Relaxed structures: VPd7

A uniaxial stress strained VPd7 along [110]. Positive strain is tensile. The atoms and the rest of the lattice relaxed, so that the only stress is the imposed one.

VPd7 (I4/mmm), relaxed in HISS:
{"group": "I4/mmm", "cell": {"a": 3.897, "c": 15.309}, "sites": [["Pd", "2b", 0, 0, 0.5], ["Pd", "4e", 0, 0, 0.2499], ["Pd", "8g", 0, 0.5, 0.1174], ["V", "2a", 0, 0, 0]]}

VPd7 (I4/mmm), relaxed in HSE06:
{"group": "I4/mmm", "cell": {"a": 3.898, "c": 15.334}, "sites": [["Pd", "2b", 0, 0, 0.5], ["Pd", "4e", 0, 0, 0.2504], ["Pd", "8g", 0, 0.5, 0.1178], ["V", "2a", 0, 0, 0]]}

VPd7 (I4/mmm), -1% uniaxial strain along [110], relaxed in r2SCAN:
{"group": "Fmmm", "cell": {"a": 5.468, "b": 5.524, "c": 15.423}, "sites": [["Pd", "4b", 0, 0, 0.5], ["Pd", "8i", 0, 0, 0.2506], ["Pd", "16j", 0.25, 0.25, 0.1189], ["V", "4a", 0, 0, 0]]}

VPd7 (I4/mmm), -1% uniaxial strain along [110], relaxed in PBEsol:
{"group": "Fmmm", "cell": {"a": 5.419, "b": 5.474, "c": 15.35}, "sites": [["Pd", "4b", 0, 0, 0.5], ["Pd", "8i", 0, 0, 0.2508], ["Pd", "16j", 0.25, 0.25, 0.1196], ["V", "4a", 0, 0, 0]]}

VPd7 (I4/mmm), -1% uniaxial strain along [110], relaxed in HISS:
{"group": "Fmmm", "cell": {"a": 5.456, "b": 5.515, "c": 15.395}, "sites": [["Pd", "4b", 0, 0, 0.5], ["Pd", "8i", 0, 0, 0.25], ["Pd", "16j", 0.25, 0.25, 0.1175], ["V", "4a", 0, 0, 0]]}

VPd7 (I4/mmm), -1% uniaxial strain along [110], relaxed in HSE06:
{"group": "Fmmm", "cell": {"a": 5.458, "b": 5.515, "c": 15.428}, "sites": [["Pd", "4b", 0, 0, 0.5], ["Pd", "8i", 0, 0, 0.2505], ["Pd", "16j", 0.25, 0.25, 0.1178], ["V", "4a", 0, 0, 0]]}

VPd7 (I4/mmm), +1% uniaxial strain along [110], relaxed in r2SCAN:
{"group": "Fmmm", "cell": {"a": 5.523, "b": 5.579, "c": 15.23}, "sites": [["Pd", "4b", 0, 0, 0.5], ["Pd", "8i", 0, 0, 0.2505], ["Pd", "16j", 0.25, 0.25, 0.1188], ["V", "4a", 0, 0, 0]]}

VPd7 (I4/mmm), +1% uniaxial strain along [110], relaxed in PBEsol:
{"group": "Fmmm", "cell": {"a": 5.475, "b": 5.529, "c": 15.156}, "sites": [["Pd", "4b", 0, 0, 0.5], ["Pd", "8i", 0, 0, 0.2507], ["Pd", "16j", 0.25, 0.25, 0.1195], ["V", "4a", 0, 0, 0]]}

VPd7 (I4/mmm), +1% uniaxial strain along [110], relaxed in HISS:
{"group": "Fmmm", "cell": {"a": 5.508, "b": 5.566, "c": 15.221}, "sites": [["Pd", "4b", 0, 0, 0.5], ["Pd", "8i", 0, 0, 0.2499], ["Pd", "16j", 0.25, 0.25, 0.1174], ["V", "4a", 0, 0, 0]]}

VPd7 (I4/mmm), +1% uniaxial strain along [110], relaxed in HSE06:
{"group": "Fmmm", "cell": {"a": 5.513, "b": 5.568, "c": 15.234}, "sites": [["Pd", "4b", 0, 0, 0.5], ["Pd", "8i", 0, 0, 0.2504], ["Pd", "16j", 0.25, 0.25, 0.1178], ["V", "4a", 0, 0, 0]]}

VPd7 (I4/mmm), +2% uniaxial strain along [110], relaxed in r2SCAN:
{"group": "Fmmm", "cell": {"a": 5.521, "b": 5.634, "c": 15.136}, "sites": [["Pd", "4b", 0, 0, 0.5], ["Pd", "8i", 0, 0, 0.2505], ["Pd", "16j", 0.25, 0.25, 0.1188], ["V", "4a", 0, 0, 0]]}

VPd7 (I4/mmm), +2% uniaxial strain along [110], relaxed in PBEsol:
{"group": "Fmmm", "cell": {"a": 5.474, "b": 5.584, "c": 15.062}, "sites": [["Pd", "4b", 0, 0, 0.5], ["Pd", "8i", 0, 0, 0.2506], ["Pd", "16j", 0.25, 0.25, 0.1194], ["V", "4a", 0, 0, 0]]}

VPd7 (I4/mmm), +2% uniaxial strain along [110], relaxed in HISS:
{"group": "Fmmm", "cell": {"a": 5.509, "b": 5.621, "c": 15.118}, "sites": [["Pd", "4b", 0, 0, 0.5], ["Pd", "8i", 0, 0, 0.2499], ["Pd", "16j", 0.25, 0.25, 0.1174], ["V", "4a", 0, 0, 0]]}

VPd7 (I4/mmm), +2% uniaxial strain along [110], relaxed in HSE06:
{"group": "Fmmm", "cell": {"a": 5.515, "b": 5.623, "c": 15.125}, "sites": [["Pd", "4b", 0, 0, 0.5], ["Pd", "8i", 0, 0, 0.2503], ["Pd", "16j", 0.25, 0.25, 0.1178], ["V", "4a", 0, 0, 0]]}

VPd7 (I4/mmm), +2% uniaxial strain along [110], other dimensions held, relaxed in r2SCAN:
{"group": "Fmmm", "cell": {"a": 5.524, "b": 5.634, "c": 15.325}, "sites": [["Pd", "4b", 0, 0, 0.5], ["Pd", "8i", 0, 0, 0.2506], ["Pd", "16j", 0.25, 0.25, 0.1185], ["V", "4a", 0, 0, 0]]}

VPd7 (I4/mmm), +2% uniaxial strain along [110], other dimensions held, relaxed in PBEsol:
{"group": "Fmmm", "cell": {"a": 5.474, "b": 5.584, "c": 15.253}, "sites": [["Pd", "4b", 0, 0, 0.5], ["Pd", "8i", 0, 0, 0.2508], ["Pd", "16j", 0.25, 0.25, 0.1193], ["V", "4a", 0, 0, 0]]}

VPd7 (I4/mmm), +2% uniaxial strain along [110], other dimensions held, relaxed in HISS:
{"group": "Fmmm", "cell": {"a": 5.511, "b": 5.621, "c": 15.312}, "sites": [["Pd", "4b", 0, 0, 0.5], ["Pd", "8i", 0, 0, 0.2499], ["Pd", "16j", 0.25, 0.25, 0.1171], ["V", "4a", 0, 0, 0]]}

VPd7 (I4/mmm), +2% uniaxial strain along [110], other dimensions held, relaxed in HSE06:
{"group": "Fmmm", "cell": {"a": 5.513, "b": 5.623, "c": 15.337}, "sites": [["Pd", "4b", 0, 0, 0.5], ["Pd", "8i", 0, 0, 0.2504], ["Pd", "16j", 0.25, 0.25, 0.1175], ["V", "4a", 0, 0, 0]]}
